Relaxed structures: NbZrN2

Shear strain was applied to NbZrN2 between [0001] and [1-100]. The strain is the decrease of the right angle between them, in hundredths of a radian. Only the atoms relaxed in the strained cells.

NbZrN2 (P3m1), unstable to distortion according to a learned potential, relaxed in PBEsol (VASP):
{"group": "P3m1", "cell": {"a": 3.307, "c": 5.869}, "sites": [["N", "1b", "1/3", "2/3", 0.3585], ["N", "1c", "2/3", "1/3", 0.8731], ["Nb", "1b", "1/3", "2/3", 0.0199], ["Zr", "1c", "2/3", "1/3", 0.5185]]}

NbZrN2 (P3m1), +0.75% shear strain between [0001] and [1-100], relaxed in PBEsol (VASP):
{"group": "Cm", "cell": {"a": 5.728, "b": 3.307, "c": 5.869, "beta": 90.43}, "sites": [["N", "2a", 0.1663, 0.5, 0.3585], ["N", "2a", 0.3327, 0, 0.873], ["Nb", "2a", 0.1673, 0.5, 0.0199], ["Zr", "2a", 0.3337, 0, 0.5186]]}

NbZrN2 (P3m1), +1.5% shear strain between [0001] and [1-100], relaxed in PBEsol (VASP):
{"group": "Cm", "cell": {"a": 5.728, "b": 3.307, "c": 5.87, "beta": 90.86}, "sites": [["N", "2a", 0.166, 0.5, 0.3585], ["N", "2a", 0.332, 0, 0.873], ["Nb", "2a", 0.1678, 0.5, 0.02], ["Zr", "2a", 0.3342, 0, 0.5186]]}

NbZrN2 (P3m1), +2.25% shear strain between [0001] and [1-100], relaxed in PBEsol (VASP):
{"group": "Cm", "cell": {"a": 5.728, "b": 3.307, "c": 5.87, "beta": 91.29}, "sites": [["N", "2a", 0.1659, 0.5, 0.3585], ["N", "2a", 0.3311, 0, 0.873], ["Nb", "2a", 0.1681, 0.5, 0.02], ["Zr", "2a", 0.3348, 0, 0.5186]]}
